Computed properties of LiAgTa2O6 (R3)

The starting structure is that of LiTaO3 (R3c), with 1/2 of the Li replaced by Ag in one ordered arrangement.

Method
Structure relaxed by PBEsol in the program Quantum ESPRESSO. Also run on that structure: G0W0@PBE (VASP) and r2SCAN (GPAW). Relaxed separately: the machine-learned potential SevenNet-l3i5.

Computing times, on virtual CPUs of a shared server
Method | k-points | One run
PBEsol (Quantum ESPRESSO) | 6×6×6 | 6.7 min on 2 CPUs
r2SCAN (GPAW) | 6×6×6 | not given
r2SCAN0 (VASP) | 4×4×4 | not given
G0W0@PBE (VASP) | 3×3×3 | not given
SevenNet-l3i5 | n/a | under 1 s on 1 CPU
One run is the wall time to compute the 10-atom cell from scratch, at fixed geometry with those k-points, plus any analysis of its bands, orbitals and charges, which differs between methods.

The G0W0@PBE k-mesh misses a band edge, which was reached by a step of 0.18 eV along the PBEsol bands.

Structure
data_LiAgTa2O6
_symmetry_space_group_name_H-M 'R3'
_symmetry_Int_Tables_number 146
_cell_length_a 5.344
_cell_length_b 5.344
_cell_length_c 13.843
_cell_angle_alpha 90
_cell_angle_beta 90
_cell_angle_gamma 120
loop_
_atom_site_label
_atom_site_fract_x
_atom_site_fract_y
_atom_site_fract_z
Li1 0 0 0.2876
O1 0.6096 0.0014 0.2418
O2 0.0984 0.3429 0.072
Ag1 0 0 0.7486
Ta1 0 0 0.9964
Ta2 0 0 0.5024

Li has 6 O at 2.18 to 2.25 Å; Ta has 6 O at 1.94 to 2.05 Å; Ag has 3 O at 2.29 Å.

Stability
At 0 K, SevenNet-l3i5 finds no imaginary vibration in a supercell of 80 atoms.

Properties
Property | Method and value
Band gap (eV) | PBEsol gives 2.21, G0W0@PBE gives 3.74, r2SCAN gives 2.54
Formation energy (eV/atom) | PBEsol gives −2.386, SevenNet-l3i5 gives −2.330
Volume per atom (Å³) | PBEsol gives 11.41, SevenNet-l3i5 gives 11.89
Bulk modulus (GPa) | SevenNet-l3i5 gives 106
Harmonic-mean electron mass (m_e) | PBEsol gives 0.860, r2SCAN gives 0.900

In PBEsol the gap is nearly direct; the valence edge is mainly Ag d and O p; the conduction edge is mainly Ta d.